Relaxed structures: MgCd3Se2Te2

One point defect at a time was put into MgCd3Se2Te2: Mg vacancy; Se vacancy (next to 4 Cd); Te interstitial. The perfect cell has 32 atoms. Its lattice was held, and the atoms relaxed.

A neutral Mg vacancy in MgCd3Se2Te2 (Pm), 32-atom cell, relaxed in PBEsol (VASP):
31
Lattice="-7.2488 0 7.6614 7.2499 0 7.6624 -7.2493 8.8795 -0.0005" pbc="T T T"
Se -2.725 4.42 1.297
Te -6.369 6.92 2.268
Cd -3.513 2.092 2.478
Cd -3.566 6.661 2.55
Cd -0.11 2.169 4.901
Cd -7.359 6.711 4.9
Se -2.756 2.198 5.086
Se -10.005 6.681 5.085
Se -2.74 6.689 5.118
Cd -3.576 0 6.42
Te 0.912 0 6.362
Cd -3.478 4.444 6.379
Te 0.917 4.39 6.361
Te -6.332 4.49 6.361
Cd 3.739 0 6.53
Te -6.389 0 6.907
Se 4.776 0 8.94
Se -2.671 0 8.958
Mg -0.124 0 8.95
Mg -7.4 4.4 8.965
Se -2.725 4.459 8.959
Mg -0.15 4.479 8.966
Te -6.368 1.959 9.93
Cd -3.513 6.788 10.14
Cd -3.565 2.218 10.212
Te 0.903 2.227 10.282
Te -6.346 6.652 10.282
Se -2.739 2.191 12.78
Cd -0.085 2.116 12.909
Cd -7.335 6.764 12.908
Cd -3.478 4.436 14.041

A neutral Se vacancy (next to 4 Cd) in MgCd3Se2Te2 (Pm), 32-atom cell, relaxed in PBEsol (VASP):
31
Lattice="-7.2488 0 7.6614 7.2499 0 7.6624 -7.2493 8.8795 -0.0005" pbc="T T T"
Mg 0.002 0.062 1.245
Se -2.6 4.432 1.367
Te -6.318 6.651 2.469
Cd -3.504 6.711 2.543
Cd -3.605 2.22 2.562
Cd -0.029 2.22 4.93
Se -2.674 2.22 5.076
Se -2.691 6.512 5.1
Cd -7.258 6.628 5.108
Se -9.941 6.807 5.1
Te -6.512 4.218 6.248
Te 0.971 0.023 6.38
Cd -3.668 0.111 6.399
Cd -3.668 4.329 6.399
Te 0.971 4.417 6.38
Cd -3.574 8.395 6.659
Se -2.741 0.039 8.93
Mg -0.177 0.008 8.904
Mg -7.246 4.378 8.906
Se -2.741 4.401 8.93
Mg -0.177 4.432 8.904
Se 4.65 0.008 9.029
Te -6.317 6.668 10.131
Te -6.01 2.22 10.153
Te 0.871 2.22 10.168
Cd -3.503 6.609 10.205
Cd -3.105 2.22 10.714
Cd -0.907 2.22 12.463
Cd -7.258 6.691 12.769
Te 0.738 0.222 13.91
Cd -3.573 4.924 14.321

A neutral Te interstitial in MgCd3Se2Te2 (Pm), 32-atom cell, relaxed in PBEsol (VASP):
33
Lattice="-7.2488 0 7.6614 7.2499 0 7.6624 -7.2493 8.8795 -0.0005" pbc="T T T"
Se -2.8 4.131 1.009
Mg -0.198 0.014 1.343
Cd -3.784 6.32 2.167
Te -6.499 6.616 2.533
Cd -3.611 2.113 2.569
Te -2.475 5.36 4.469
Se -2.158 7.904 4.762
Se -9.907 6.593 5.026
Se -2.745 2.068 5.087
Cd -0.122 2.342 5.183
Cd -7.247 6.72 5.195
Cd -10.603 8.735 6.37
Te 0.875 4.587 6.471
Te 0.835 0.101 6.564
Cd 3.602 0.176 6.576
Cd -3.775 4.098 6.582
Te -6.495 4.5 6.648
Te -6.091 0.349 6.651
Se -9.996 8.641 8.931
Se -2.743 4.221 8.993
Mg -0.199 4.345 8.982
Se -2.734 8.797 9.021
Mg -7.454 8.766 9.132
Mg -7.577 4.42 9.221
Cd -3.583 1.963 10.196
Cd -3.472 6.504 10.156
Te -6.375 2.186 10.279
Te 0.846 2.165 10.265
Te -6.248 6.591 10.26
Se -2.773 2.23 12.699
Cd -0.151 2.329 12.842
Cd -6.914 7.034 12.922
Cd -3.607 4.423 13.839
